Crystal record: Hf3Zr2Si4N (R3m)

Hf3Zr2Si4N was derived from Hf3Zr2C4N (R3m; itself made from HfC by substitution) by replacing C by Si.

We optimised the atoms and lattice with plane-wave PBEsol in Quantum ESPRESSO, keeping the symmetry. For comparison we relaxed it with the machine-learned potential SevenNet-l3i5.

Computing times, on virtual CPUs of a shared server
Method | k-points | One run
PBEsol (Quantum ESPRESSO) | 10×10×10 | 6.8 min on 16 CPUs
LAK (VASP) | 10×10×10 | not given
SevenNet-l3i5 | n/a | under 1 s on 1 CPU
One run is the wall time to compute the 10-atom cell from scratch, at fixed geometry with those k-points, plus any analysis of its bands, orbitals and charges, which differs between methods.

The density of states is a broadened average over interpolated bands, and can be 20% or more from the value at the Fermi level itself.

The crystal is trigonal, R3m (No. 160, hexagonal axes), with a = 3.555 Å, c = 47.015 Å. Its sites are Si 3a (0, 0, 0.2950), 3a (0, 0, 0.5049), 3a (0, 0, 0.1019), 3a (0, 0, 0.6989); N 3a (0, 0, 0.8989); Zr 3a (0, 0, 0.9970), 3a (0, 0, 0.5914); Hf 3a (0, 0, 0.2082), 3a (0, 0, 0.8034), 3a (0, 0, 0.4004).

Property | PBEsol | SevenNet-l3i5
Formation energy (eV/atom) | −0.775 | −0.807
Volume per atom (Å³) | 17.16 | 17.51
Bulk modulus (GPa) | n/a | 155
Density of states at E_F (states/eV per atom) | 0.44 | n/a

It has no band gap in PBEsol, and the states at the Fermi level are mainly Hf d and Zr d.

At 0 K, SevenNet-l3i5 finds it unstable, with imaginary vibration in a supercell of 40 atoms (down to 85i cm⁻¹).